Crystal record: Ti3Cr2MoN6 (P-6)

Ti3Cr2MoN6 was modelled from TiMoN2 (P-6; itself made from TaN by substitution) by replacing 66.7% of the Mo by Cr in an ordered pattern.

How was it computed?
We optimised the atoms and lattice with plane-wave PBEsol in VASP, keeping the symmetry. For comparison we relaxed it with the machine-learned potential PET-OMat-S.

Computing times, on virtual CPUs of a shared server
Method | k-points | One run
PBEsol (VASP) | 7×7×6 | 3.7 min on 6 CPUs
PET-OMat-S | n/a | under 1 s on 1 CPU
One run is the wall time to compute the 12-atom cell from scratch, at fixed geometry with those k-points, plus any analysis of its bands, orbitals and charges, which differs between methods.

The density of states is a broadened average over interpolated bands, and can be 20% or more from the value at the Fermi level itself. The orbitals' densities at the program's own Fermi level add up to more than the PBEsol density of states. Two such values in three are over 10% too low, and some by half. The spins were started parallel, and another order may lie lower.

Where are the atoms?
The crystal is hexagonal (P-6). Its primitive cell in POSCAR format:
Ti3Cr2MoN6
1.0
4.9594 0 0
-2.4797 4.2949 0
0 0 5.4336
N Ti Cr Mo
6 3 2 1
Direct
0.3903 0.9996 0.7513
0.6093 0.6097 0.7513
0.0004 0.3907 0.7513
0.3903 0.9996 0.2487
0.6093 0.6097 0.2487
0.0004 0.3907 0.2487
0 0 0.7506
0 0 0.2494
0.3333 0.6667 0.5
0.3333 0.6667 0
0.6667 0.3333 0.5
0.6667 0.3333 0

What does the calculation predict?
Property | PBEsol | PET-OMat-S
Formation energy (eV/atom) | −1.051 | −0.868
Spin moment per atom (μB) | 0.04 | n/a
Volume per atom (Å³) | 9.64 | 9.96
Bulk modulus (GPa) | n/a | 248
Density of states within 0.4 eV of E_F (states/eV per atom) | 0.37 | n/a

It has no band gap in PBEsol, and the states at the Fermi level are mainly Cr d.

What is known of its stability?
At 0 K, PET-OMat-S finds no imaginary vibration at the zone centre.